Relaxed structures: Ga5As4Sb

Films of Ga5As4Sb with (11-20) faces were cut to different thicknesses. Each has the bulk's composition, and bare surfaces. Indices refer to the conventional cell of the ordered crystal (R3m). On the cubic axes of the simpler crystal in which As and Sb aren't told apart, (11-20) is of the type {110}. The in-plane lattice was held at the bulk's, and all atoms relaxed.

Ga5As4Sb (R3m), relaxed in PBEsol (VASP):
{"group": "R3m", "cell": {"a": 4.07, "c": 49.869}, "sites": [["As", "3a", 0, 0, 0.0476], ["As", "3a", 0, 0, 0.2508], ["As", "3a", 0, 0, 0.6492], ["As", "3a", 0, 0, 0.8524], ["Ga", "3a", 0, 0, 0.2016], ["Ga", "3a", 0, 0, 0.3968], ["Ga", "3a", 0, 0, 0.6], ["Ga", "3a", 0, 0, 0.8035], ["Ga", "3a", 0, 0, 0.9984], ["Sb", "3a", 0, 0, 0.4497]]}

The (11-20) surface of Ga5As4Sb (R3m), 4.1 Å film, relaxed in PBEsol (VASP):
20
Lattice="16.788 0.0025 0 -0.9876 6.9795 0 0 0 15.0361" pbc="T T F"
Sb 11.008 0.185 6.016
As 4.094 1.552 6.308
As 14.027 3.066 6.304
As 7.021 4.291 6.291
As 0.168 5.811 6.303
Ga 13.26 0.922 7.193
Ga 9.156 4.991 7.238
Ga 6.232 2.201 7.275
Ga 16.168 3.713 7.259
Ga 2.314 6.434 7.263
Ga 16.662 0.224 7.777
Ga 9.649 1.501 7.798
Ga 2.808 2.944 7.773
Ga 12.766 4.411 7.843
Ga 5.738 5.691 7.761
As 7.514 0.802 8.745
As 0.662 2.321 8.733
As 3.6 5.042 8.728
As 13.533 6.556 8.732
Sb 10.514 3.675 9.02

The (11-20) surface of Ga5As4Sb (R3m), 6.1 Å film, relaxed in PBEsol (VASP):
30
Lattice="16.788 0.0025 0 -0.9876 6.9795 0 0 0 17.0721" pbc="T T F"
Sb 10.834 0.434 6.067
As 3.913 1.741 6.311
As 13.928 3.175 6.298
As 6.768 4.524 6.304
As 0.001 5.968 6.306
Ga 9.101 5.009 6.786
Ga 13.311 0.884 6.885
Ga 6.213 2.231 6.932
Ga 16.22 3.682 6.926
Ga 2.303 6.444 6.93
As 7.49 0.855 8.536
Ga 9.974 1.091 8.536
As 0.68 2.3 8.536
Ga 3.146 2.603 8.536
Sb 10.531 3.676 8.536
Ga 13.184 4.008 8.536
As 3.563 5.071 8.536
Ga 6.031 5.375 8.536
As 13.549 6.494 8.536
Ga -0.766 6.817 8.536
Ga 6.213 2.231 10.14
Ga 16.22 3.682 10.146
Ga 2.303 6.444 10.142
Ga 13.311 0.884 10.187
Ga 9.101 5.009 10.287
As 3.913 1.741 10.761
As 13.928 3.175 10.774
As 6.768 4.524 10.768
As 0.001 5.968 10.766
Sb 10.834 0.434 11.005

The (11-20) surface of Ga5As4Sb (R3m), 8.1 Å film, relaxed in PBEsol (VASP):
40
Lattice="16.788 0.0025 0 -0.9876 6.9795 0 0 0 19.1082" pbc="T T F"
Sb 10.865 0.408 5.911
As 3.888 1.742 6.319
As 13.913 3.189 6.315
As 6.76 4.524 6.294
As 0.03 5.949 6.313
Ga 9.067 5.083 6.849
Ga 13.247 0.929 6.97
Ga 6.149 2.277 7.042
Ga 16.169 3.72 7.053
Ga 2.285 6.48 7.061
Ga 9.883 1.2 8.262
Ga 3.06 2.683 8.449
Ga 13.072 4.112 8.447
Ga -0.838 6.893 8.426
Ga 5.997 5.454 8.452
As 7.447 0.911 8.577
As 0.619 2.345 8.62
Sb 10.45 3.738 8.6
As 3.55 5.112 8.617
As 13.503 6.559 8.582
Sb 10.944 0.248 10.508
As 4.043 1.622 10.491
As 13.997 3.069 10.526
As 6.954 4.401 10.531
As 0.125 5.835 10.489
Ga 13.565 0.623 10.662
Ga 6.491 1.964 10.657
Ga -0.344 3.403 10.683
Ga 2.566 6.173 10.659
Ga 9.389 4.69 10.846
Ga 2.779 2.99 12.047
Ga 16.663 0.23 12.055
Ga 12.753 4.418 12.138
Ga 5.655 5.767 12.066
Ga 9.561 1.593 12.26
As 7.254 1.034 12.814
As 0.524 2.46 12.796
As 3.395 5.232 12.789
As 13.419 6.679 12.794
Sb 10.371 3.898 13.197
